Relaxed structures: Pt2Ni3

Films of Pt2Ni3 with (110) faces were cut to different thicknesses. Each has the bulk's composition, and bare surfaces. The in-plane lattice was held at the bulk's, and all atoms relaxed.

The (110) surface of Pt2Ni3 (I4/mmm), 3.8 Å film, spin-polarized, relaxed in r2SCAN:
10
Lattice="8.9241 0.0044 0 -0.8124 3.7159 0 0 0 14.8916" pbc="T T F"
Pt 5.256 1.149 6.49
Pt 2.856 2.571 6.49
Ni 1.579 0.345 6.597
Ni -0.406 1.858 6.613
Ni 6.533 3.375 6.597
Ni 0 0 8.279
Ni 6.939 1.517 8.295
Ni 1.172 2.203 8.295
Pt 3.262 0.713 8.401
Pt 4.849 3.007 8.401

The (110) surface of Pt2Ni3 (I4/mmm), 3.8 Å film, spin-polarized, relaxed in PBEsol:
10
Lattice="8.8565 0 0 -0.8081 3.696 0 0 0 14.8916" pbc="T T F"
Pt 5.18 1.133 6.486
Pt 2.868 2.563 6.486
Ni 1.581 0.346 6.611
Ni -0.404 1.848 6.638
Ni 6.467 3.35 6.611
Ni 0 0 8.253
Ni 6.871 1.502 8.28
Ni 1.177 2.194 8.28
Pt 3.272 0.715 8.405
Pt 4.776 2.981 8.405

The (110) surface of Pt2Ni3 (I4/mmm), 5.7 Å film, spin-polarized, relaxed in r2SCAN:
15
Lattice="8.9241 0.0044 0 -0.8124 3.7159 0 0 0 16.7833" pbc="T T F"
Pt 5.279 1.154 6.467
Pt 2.833 2.566 6.467
Ni 1.523 0.333 6.609
Ni 6.589 3.387 6.609
Ni -0.406 1.858 6.655
Ni 0 0 8.392
Pt 3.253 0.711 8.392
Ni 6.974 1.525 8.392
Ni 1.138 2.196 8.392
Pt 4.859 3.009 8.392
Ni -0.406 1.858 10.128
Ni 1.523 0.333 10.174
Ni 6.589 3.387 10.174
Pt 5.279 1.154 10.316
Pt 2.833 2.566 10.316

The (110) surface of Pt2Ni3 (I4/mmm), 5.7 Å film, spin-polarized, relaxed in PBEsol:
15
Lattice="8.8565 0 0 -0.8081 3.696 0 0 0 16.7833" pbc="T T F"
Pt 5.211 1.139 6.474
Pt 2.837 2.557 6.474
Ni 1.523 0.333 6.626
Ni 6.525 3.363 6.626
Ni -0.404 1.848 6.676
Ni 0 0 8.392
Pt 3.253 0.711 8.392
Ni 6.897 1.508 8.392
Ni 1.151 2.188 8.392
Pt 4.795 2.985 8.392
Ni -0.404 1.848 10.107
Ni 1.523 0.333 10.157
Ni 6.525 3.363 10.157
Pt 5.211 1.139 10.309
Pt 2.837 2.557 10.309

The (110) surface of Pt2Ni3 (I4/mmm), 7.6 Å film, spin-polarized, relaxed in r2SCAN:
20
Lattice="8.9241 0.0044 0 -0.8124 3.7159 0 0 0 18.6749" pbc="T T F"
Pt 5.298 1.158 6.454
Pt 2.813 2.562 6.454
Ni 1.483 0.324 6.616
Ni 6.628 3.396 6.616
Ni -0.406 1.858 6.675
Pt 3.247 0.71 8.356
Ni 6.981 1.526 8.403
Ni 1.13 2.194 8.403
Pt 4.865 3.01 8.356
Ni 0 0 8.454
Ni -0.406 1.858 10.221
Ni 1.537 0.336 10.272
Pt 5.271 1.153 10.319
Pt 2.84 2.568 10.319
Ni 6.575 3.384 10.272
Ni 0 0 12
Ni 7.034 1.538 12.059
Ni 1.077 2.182 12.059
Pt 3.22 0.704 12.221
Pt 4.892 3.016 12.221

The (110) surface of Pt2Ni3 (I4/mmm), 7.6 Å film, spin-polarized, relaxed in PBEsol:
20
Lattice="8.8565 0 0 -0.8081 3.696 0 0 0 18.6749" pbc="T T F"
Pt 5.238 1.145 6.48
Pt 2.81 2.551 6.48
Ni 1.479 0.323 6.638
Ni 6.569 3.373 6.638
Ni -0.404 1.848 6.678
Pt 3.237 0.708 8.376
Ni 6.926 1.514 8.404
Ni 1.122 2.182 8.404
Pt 4.811 2.988 8.376
Ni 0 0 8.454
Ni -0.404 1.848 10.221
Ni 1.526 0.334 10.271
Pt 5.215 1.14 10.299
Pt 2.833 2.556 10.299
Ni 6.522 3.362 10.271
Ni 0 0 11.997
Ni 6.973 1.525 12.037
Ni 1.075 2.171 12.037
Pt 3.214 0.703 12.195
Pt 4.834 2.993 12.195
